Crystal record: Sc2Tl2SSe3 (P3m1)

This crystal was modelled from Y2Tl2SSe3 (P3m1) by replacing Y by Sc.

Structure relaxed by r2SCAN in our DFT code. Also run on that structure: the hybrid HSE06 (our DFT code). Relaxed separately: PBEsol (our DFT code) and the machine-learned potential PET-OMAD-S.

Computing times, on virtual CPUs of a shared AMD EPYC server
Method | k-points | One run
r2SCAN (our DFT code) | 7×7×2 | 45 s on 1 CPU
PBEsol (our DFT code) | 7×7×2 | 27 s on 1 CPU
MS2 (GPAW) | 7×7×2 | not given
ωB97X (VASP) | 4×4×1 | not given
HSE06 (our DFT code) | 4×4×1 | 44 s on 1 CPU
PET-OMAD-S | n/a | under 1 s on 1 CPU
One run is the wall time to compute the 8-atom cell from scratch, at fixed geometry with those k-points, plus any analysis of its bands, orbitals and charges, which differs between methods.

Spin-orbit coupling is left out of the properties listed below, though the crystal holds Tl. The formation energy's elemental references include the S8 molecule.

The crystal is trigonal, P3m1 (No. 156), with a = 3.906 Å, c = 15.353 Å. Its sites are S 1b (1/3, 2/3, 0.1523); Se 1a (0, 0, 0.3401), 1a (0, 0, 0.6496), 1b (1/3, 2/3, 0.8473); Sc 1c (2/3, 1/3, 0.2399), 1c (2/3, 1/3, 0.7480); Tl 1a (0, 0, 0.0007), 1b (1/3, 2/3, 0.4934).

Property | Method and value
Band gap (eV) | r2SCAN gives 1.00, HSE06 gives 1.22, PBEsol gives 0.49
Formation energy (eV/atom) | r2SCAN gives −1.501, PBEsol gives −1.287, PET-OMAD-S gives −1.286
Volume per atom (Å³) | r2SCAN gives 25.35, PBEsol gives 24.19, PET-OMAD-S gives 24.17
Mean static permittivity | r2SCAN gives 27.1
Bulk modulus (GPa) | PBEsol gives 51, PET-OMAD-S gives 48
Harmonic-mean electron mass (m_e) | PBEsol gives 0.883
Harmonic-mean hole mass (m_e) | r2SCAN gives 0.29, PBEsol gives 0.25

In r2SCAN the gap is indirect. ωB97X typically makes a semiconductor's gap 4.2 eV too wide. The hybrid ωB97X in the program VASP disagrees on the band gap, giving 4.91 eV.

At 0 K, r2SCAN finds no imaginary vibration at the zone centre.